Relaxed structures: AlBP2

In a sheet of AlBP2, every P atom was replaced by As or Sb. Each began in the structure of AlBP2, and the atoms and the in-plane lattice relaxed within its symmetry.

A sheet of AlBAs2, unstable to distortion according to a learned potential, relaxed in PBEsol (VASP):
4
Lattice="0 6.5824 0 -3.6438 0 0 0 0 13" pbc="T T F"
As -1.822 1.335 6.5
B -1.822 3.289 6.5
As 0 4.191 6.5
Al 0 6.544 6.5

A sheet of AlBSb2, unstable to distortion according to a learned potential, relaxed in PBEsol (VASP):
4
Lattice="0 7.1864 0 -3.9889 0 0 0 0 13" pbc="T T F"
Sb -1.994 1.444 6.5
B -1.994 3.6 6.5
Sb 0 4.583 6.5
Al 0 7.141 6.5

A sheet of AlBAs2, held on the lattice of AlBP2, relaxed in PBEsol (VASP):
4
Lattice="0 6.3263 0 -3.4764 0 0 0 0 13" pbc="T T F"
As -1.738 1.29 6.5
B -1.738 3.175 6.5
As 0 4.028 6.5
Al 0 6.269 6.5
